Relaxed structures from a DFT study of interstitial Fe in Ge (Fd-3m)

They can include metastable forms, forms that only their symmetry keeps from distorting, and reference structures, such as a clean host or a free molecule. Many lattices were held, and may come from another functional.

A supercell with the defect (1 Fe and 64 Ge atoms, charge +1, net moment 3 μB), relaxed in r2SCAN:
65
Lattice="0 0 11.3609 0 -11.3609 0 11.3609 0 0" pbc="T T T"
Ge 0.816 -10.757 0.72
Ge 6.382 -10.66 0.718
Ge 3.558 -7.803 0.718
Ge 9.124 -7.704 0.721
Ge 0.718 -4.963 0.718
Ge 6.386 -4.966 0.706
Ge 3.553 -2.134 0.707
Ge 9.222 -2.138 0.718
Ge 4.97 -9.231 2.131
Ge 10.65 -9.231 2.085
Ge 2.134 -6.386 2.126
Ge 10.65 -3.55 2.131
Ge 4.97 -3.55 2.129
Ge 7.807 -0.713 2.127
Ge 7.758 -6.338 2.215
Ge 2.181 -0.762 2.215
Ge 9.233 -10.648 3.52
Ge 0.707 -7.813 3.519
Ge 3.551 -4.969 3.546
Ge 6.39 -2.131 3.546
Ge 3.574 -10.639 3.58
Ge 6.366 -7.824 3.579
Ge 9.244 -4.947 3.58
Ge 0.695 -2.153 3.579
Ge 2.118 -9.224 4.961
Ge 7.823 -9.237 4.962
Ge 4.953 -6.385 4.981
Ge 10.658 -6.402 4.962
Ge 2.136 -3.566 4.981
Ge 7.804 -3.534 4.981
Ge 4.988 -0.716 4.981
Ge 10.644 -0.698 4.963
Ge 0.721 -10.661 6.377
Ge 6.407 -10.65 6.39
Ge 3.533 -7.812 6.39
Ge 9.221 -7.8 6.377
Ge 0.71 -4.986 6.39
Ge 6.382 -4.963 6.386
Ge 3.559 -2.138 6.386
Ge 9.231 -2.114 6.39
Ge 4.971 -9.23 7.787
Ge 10.65 -9.231 7.771
Ge 2.142 -6.379 7.822
Ge 7.805 -6.383 7.794
Ge 4.97 -3.551 7.814
Ge 10.652 -3.55 7.788
Ge 2.139 -0.716 7.794
Ge 7.798 -0.723 7.822
Ge 3.565 -10.662 9.2
Ge 9.233 -10.65 9.231
Ge 0.707 -7.813 9.231
Ge 6.377 -7.798 9.2
Ge 3.557 -4.964 9.245
Ge 9.219 -4.956 9.2
Ge 0.724 -2.144 9.199
Ge 6.382 -2.138 9.245
Ge 2.181 -9.256 10.657
Ge 7.759 -9.206 10.657
Ge 4.976 -6.395 10.651
Ge 10.625 -6.339 10.658
Ge 7.814 -3.555 10.651
Ge 2.127 -3.546 10.65
Ge 10.676 -0.763 10.657
Ge 4.965 -0.707 10.651
Fe 10.65 -9.232 10.845

A supercell with the defect (1 Fe and 216 Ge atoms, charge +1, net moment 3 μB), relaxed in r2SCAN:
217
Lattice="0 0 17.0413 0 -17.0413 0 17.0413 0 0" pbc="T T T"
Ge 6.392 -16.332 0.71
Ge 12.054 -16.344 0.723
Ge 3.546 -13.482 0.717
Ge 9.226 -13.49 0.71
Ge 14.874 -13.457 0.699
Ge 6.391 -10.651 0.713
Ge 0.722 -10.636 0.723
Ge 12.07 -10.649 0.705
Ge 3.553 -7.807 0.71
Ge 9.234 -7.813 0.71
Ge 14.91 -7.807 0.71
Ge 0.711 -4.972 0.71
Ge 6.399 -4.98 0.708
Ge 12.071 -4.971 0.713
Ge 3.576 -2.157 0.696
Ge 9.226 -2.134 0.71
Ge 14.902 -2.124 0.716
Ge 0.801 -16.419 0.805
Ge 4.972 -14.909 2.128
Ge 10.639 -14.909 2.134
Ge 16.351 -14.931 2.137
Ge 2.134 -12.06 2.137
Ge 7.81 -12.068 2.134
Ge 4.971 -9.227 2.131
Ge 10.651 -9.23 2.135
Ge 16.329 -9.22 2.134
Ge 2.131 -6.388 2.132
Ge 7.814 -6.394 2.133
Ge 13.488 -6.39 2.134
Ge 4.984 -3.564 2.136
Ge 10.646 -3.551 2.13
Ge 16.328 -3.552 2.127
Ge 7.808 -0.711 2.132
Ge 13.48 -0.713 2.136
Ge 13.471 -12.051 2.167
Ge 2.209 -0.79 2.209
Ge 14.902 -16.337 3.545
Ge 0.716 -13.482 3.546
Ge 6.389 -13.489 3.55
Ge 14.909 -4.969 3.55
Ge 3.577 -16.322 3.577
Ge 9.225 -16.333 3.553
Ge 12.06 -13.501 3.562
Ge 9.231 -10.65 3.552
Ge 3.555 -10.643 3.555
Ge 14.921 -10.641 3.561
Ge 0.712 -7.806 3.553
Ge 6.392 -7.811 3.551
Ge 12.071 -7.811 3.552
Ge 3.554 -4.975 3.552
Ge 9.232 -4.972 3.551
Ge 0.699 -2.157 3.576
Ge 6.395 -2.134 3.552
Ge 12.062 -2.134 3.554
Ge 2.125 -14.909 4.974
Ge 7.806 -14.91 4.972
Ge 13.491 -14.912 4.976
Ge 4.969 -12.068 4.972
Ge 10.646 -12.067 4.977
Ge 16.332 -12.071 4.976
Ge 2.129 -9.226 4.974
Ge 7.809 -9.229 4.973
Ge 13.487 -9.226 4.976
Ge 4.972 -6.392 4.974
Ge 10.65 -6.389 4.973
Ge 16.33 -6.386 4.971
Ge 2.136 -3.566 4.987
Ge 7.812 -3.552 4.974
Ge 13.488 -3.549 4.971
Ge 4.986 -0.716 4.988
Ge 10.646 -0.708 4.974
Ge 16.329 -0.705 4.973
Ge 0.71 -16.332 6.392
Ge 6.401 -16.332 6.4
Ge 12.07 -16.335 6.391
Ge 3.55 -13.489 6.388
Ge 9.227 -13.492 6.39
Ge 14.911 -13.491 6.391
Ge 0.714 -10.65 6.392
Ge 6.391 -10.651 6.39
Ge 12.07 -10.65 6.392
Ge 3.552 -7.811 6.392
Ge 9.231 -7.81 6.39
Ge 14.912 -7.807 6.389
Ge 0.711 -4.981 6.399
Ge 6.392 -4.972 6.391
Ge 12.071 -4.971 6.39
Ge 3.554 -2.134 6.394
Ge 9.231 -2.132 6.392
Ge 14.909 -2.13 6.388
Ge 4.968 -14.91 7.808
Ge 10.647 -14.911 7.808
Ge 16.33 -14.91 7.81
Ge 2.131 -12.069 7.812
Ge 7.808 -12.069 7.81
Ge 13.489 -12.069 7.811
Ge 4.97 -9.23 7.812
Ge 10.648 -9.228 7.811
Ge 16.331 -9.227 7.808
Ge 2.131 -6.397 7.819
Ge 7.81 -6.39 7.812
Ge 13.489 -6.389 7.81
Ge 4.972 -3.552 7.814
Ge 10.65 -3.55 7.812
Ge 16.33 -3.549 7.807
Ge 2.131 -0.711 7.809
Ge 7.817 -0.711 7.82
Ge 13.489 -0.711 7.812
Ge 3.554 -16.334 9.225
Ge 9.237 -16.332 9.236
Ge 14.91 -16.331 9.226
Ge 0.71 -13.49 9.227
Ge 6.39 -13.493 9.225
Ge 12.065 -13.49 9.224
Ge 3.552 -10.651 9.23
Ge 9.228 -10.649 9.227
Ge 14.91 -10.645 9.224
Ge 0.711 -7.817 9.236
Ge 6.391 -7.811 9.23
Ge 12.07 -7.808 9.227
Ge 3.553 -4.973 9.231
Ge 9.231 -4.971 9.23
Ge 14.912 -4.97 9.225
Ge 0.712 -2.134 9.224
Ge 6.394 -2.132 9.231
Ge 12.071 -2.132 9.23
Ge 2.131 -14.911 10.642
Ge 7.805 -14.911 10.648
Ge 13.484 -14.911 10.642
Ge 4.975 -12.068 10.647
Ge 10.645 -12.069 10.647
Ge 16.33 -12.064 10.642
Ge 13.489 -9.225 10.647
Ge 16.331 -6.386 10.648
Ge 2.129 -3.552 10.648
Ge 13.488 -3.555 10.647
Ge 4.972 -0.709 10.648
Ge 16.331 -0.711 10.641
Ge 2.132 -9.235 10.656
Ge 7.809 -9.229 10.651
Ge 4.971 -6.39 10.652
Ge 10.649 -6.389 10.651
Ge 7.811 -3.551 10.652
Ge 10.655 -0.712 10.656
Ge 14.889 -13.469 12.048
Ge 0.723 -16.345 12.056
Ge 6.392 -16.335 12.07
Ge 12.073 -16.326 12.073
Ge 3.562 -13.503 12.059
Ge 9.224 -13.49 12.063
Ge 0.705 -10.653 12.073
Ge 6.392 -10.651 12.07
Ge 12.061 -10.641 12.06
Ge 3.552 -7.811 12.07
Ge 9.229 -7.809 12.068
Ge 14.91 -7.805 12.063
Ge 0.714 -4.972 12.069
Ge 6.392 -4.972 12.07
Ge 12.071 -4.972 12.07
Ge 3.556 -2.136 12.061
Ge 9.231 -2.132 12.07
Ge 14.923 -2.143 12.058
Ge 16.32 -14.903 13.431
Ge 4.973 -14.912 13.493
Ge 10.639 -14.91 13.485
Ge 2.167 -12.056 13.475
Ge 7.809 -12.07 13.491
Ge 13.477 -12.058 13.48
Ge 4.974 -9.227 13.49
Ge 10.645 -9.225 13.491
Ge 16.33 -9.219 13.485
Ge 2.131 -6.39 13.49
Ge 7.809 -6.389 13.492
Ge 13.489 -6.389 13.491
Ge 4.97 -3.55 13.489
Ge 10.646 -3.555 13.489
Ge 16.332 -3.553 13.493
Ge 13.474 -0.75 13.474
Ge 2.135 -0.715 13.482
Ge 7.81 -0.711 13.49
Ge 3.546 -16.338 14.902
Ge 9.227 -16.331 14.909
Ge 14.874 -16.324 14.874
Ge 0.701 -13.459 14.876
Ge 6.391 -13.492 14.91
Ge 12.048 -13.47 14.889
Ge 3.561 -10.642 14.922
Ge 9.225 -10.646 14.909
Ge 14.89 -10.629 14.889
Ge 0.71 -7.807 14.909
Ge 6.391 -7.809 14.911
Ge 12.066 -7.806 14.909
Ge 3.551 -4.971 14.907
Ge 9.228 -4.972 14.911
Ge 14.912 -4.972 14.91
Ge 0.717 -2.126 14.902
Ge 6.39 -2.131 14.907
Ge 12.06 -2.143 14.922
Ge 7.808 -14.91 16.332
Ge 13.426 -14.905 16.323
Ge 4.973 -12.072 16.334
Ge 10.64 -12.064 16.333
Ge 16.323 -12.009 16.324
Ge 2.13 -9.221 16.331
Ge 7.806 -9.227 16.333
Ge 13.484 -9.22 16.333
Ge 4.969 -6.388 16.331
Ge 10.648 -6.386 16.333
Ge 16.33 -6.389 16.332
Ge 2.125 -3.553 16.329
Ge 7.807 -3.55 16.331
Ge 13.492 -3.553 16.334
Ge 4.973 -0.706 16.33
Ge 10.64 -0.711 16.331
Ge 2.134 -14.933 16.357
Fe 16.362 -14.95 16.381
Ge 16.354 -0.712 16.357

A supercell with the defect (1 Fe and 64 Ge atoms, charge +1, net moment 3 μB), relaxed in HSE06 with r2SCAN's correction to the forces for the k-mesh:
65
Lattice="0 0 11.3504 0 -11.3504 0 11.3504 0 0" pbc="T T T"
Ge 0.81 -10.742 0.738
Ge 6.38 -10.651 0.715
Ge 3.553 -7.795 0.715
Ge 9.123 -7.704 0.738
Ge 0.719 -4.961 0.715
Ge 6.379 -4.96 0.703
Ge 3.554 -2.135 0.703
Ge 9.214 -2.135 0.715
Ge 4.965 -9.221 2.126
Ge 10.64 -9.221 2.093
Ge 2.132 -6.379 2.126
Ge 4.965 -3.546 2.129
Ge 10.64 -3.546 2.126
Ge 7.798 -0.713 2.126
Ge 7.747 -6.328 2.21
Ge 2.183 -0.764 2.21
Ge 9.223 -10.642 3.52
Ge 0.71 -7.805 3.52
Ge 3.549 -4.966 3.544
Ge 6.385 -2.13 3.544
Ge 3.571 -10.629 3.571
Ge 6.362 -7.817 3.571
Ge 9.236 -4.943 3.571
Ge 0.698 -2.152 3.571
Ge 2.118 -9.216 4.957
Ge 7.812 -9.226 4.957
Ge 4.951 -6.379 4.976
Ge 10.645 -6.394 4.957
Ge 2.132 -3.56 4.976
Ge 7.798 -3.533 4.976
Ge 4.979 -0.714 4.976
Ge 10.635 -0.699 4.957
Ge 0.721 -10.653 6.37
Ge 6.396 -10.638 6.381
Ge 3.538 -7.808 6.381
Ge 9.212 -7.793 6.37
Ge 0.706 -4.977 6.381
Ge 6.379 -4.961 6.38
Ge 3.554 -2.135 6.38
Ge 9.227 -2.119 6.381
Ge 4.965 -9.221 7.788
Ge 10.64 -9.221 7.761
Ge 2.15 -6.361 7.8
Ge 7.797 -6.378 7.79
Ge 4.965 -3.546 7.805
Ge 10.64 -3.546 7.788
Ge 2.133 -0.715 7.79
Ge 7.78 -0.731 7.8
Ge 3.558 -10.653 9.196
Ge 9.209 -10.656 9.201
Ge 0.724 -7.79 9.201
Ge 6.375 -7.793 9.196
Ge 3.557 -4.957 9.235
Ge 9.212 -4.956 9.196
Ge 0.722 -2.139 9.196
Ge 6.376 -2.139 9.235
Ge 2.171 -9.243 10.648
Ge 7.759 -9.2 10.648
Ge 4.969 -6.388 10.641
Ge 10.619 -6.341 10.648
Ge 7.806 -3.55 10.641
Ge 2.124 -3.542 10.641
Ge 10.662 -0.752 10.648
Ge 4.961 -0.705 10.641
Fe 10.641 -9.222 10.764

A supercell with the defect (1 Fe and 64 Ge atoms, charge +1, net moment 3 μB), relaxed in PBEsol with r2SCAN's correction to the forces for the k-mesh:
65
Lattice="0 0 11.4023 0 -11.4023 0 11.4023 0 0" pbc="T T T"
Ge 0.676 -10.765 0.735
Ge 6.406 -10.712 0.721
Ge 3.535 -7.841 0.716
Ge 0.717 -5.004 0.718
Ge 6.393 -4.992 0.696
Ge 3.569 -2.156 0.711
Ge 9.221 -2.174 0.729
Ge 9.235 -7.845 0.752
Ge 4.987 -9.259 2.124
Ge 4.99 -3.57 2.148
Ge 10.688 -3.568 2.132
Ge 7.825 -0.724 2.15
Ge 10.67 -9.253 2.179
Ge 2.141 -6.405 2.152
Ge 7.821 -6.371 2.159
Ge 2.18 -0.713 2.15
Ge 0.702 -2.124 3.543
Ge 3.578 -10.671 3.57
Ge 9.249 -10.71 3.571
Ge 0.724 -7.833 3.568
Ge 6.41 -7.837 3.55
Ge 3.567 -4.989 3.573
Ge 9.275 -4.978 3.58
Ge 6.409 -2.147 3.573
Ge 2.133 -9.265 4.996
Ge 7.823 -9.265 4.978
Ge 4.989 -6.417 4.993
Ge 10.678 -6.432 4.991
Ge 7.838 -3.558 5.004
Ge 2.134 -3.545 4.967
Ge 4.981 -0.72 4.99
Ge 10.683 -0.724 4.996
Ge 0.718 -10.708 6.412
Ge 6.401 -10.686 6.402
Ge 3.58 -7.862 6.413
Ge 9.235 -7.845 6.415
Ge 0.695 -4.974 6.38
Ge 6.41 -4.988 6.413
Ge 3.554 -2.141 6.41
Ge 9.27 -2.147 6.433
Ge 10.711 -9.242 7.819
Ge 7.828 -6.409 7.839
Ge 2.211 -6.328 7.772
Ge 5.007 -3.535 7.831
Ge 2.14 -0.714 7.84
Ge 7.844 -0.683 7.823
Ge 4.987 -9.275 7.859
Ge 10.69 -3.581 7.851
Ge 0.754 -7.752 9.168
Ge 0.729 -2.159 9.245
Ge 3.538 -10.686 9.277
Ge 9.284 -10.696 9.29
Ge 6.416 -7.837 9.259
Ge 3.595 -4.958 9.276
Ge 9.258 -5.011 9.269
Ge 6.426 -2.11 9.258
Ge 7.819 -9.264 10.706
Ge 2.1 -9.228 10.673
Fe 10.862 -9.235 10.723
Ge 4.975 -6.431 10.69
Ge 10.697 -6.427 10.693
Ge 2.132 -3.569 10.695
Ge 7.818 -3.572 10.677
Ge 10.668 -0.799 10.692
Ge 4.975 -0.715 10.69
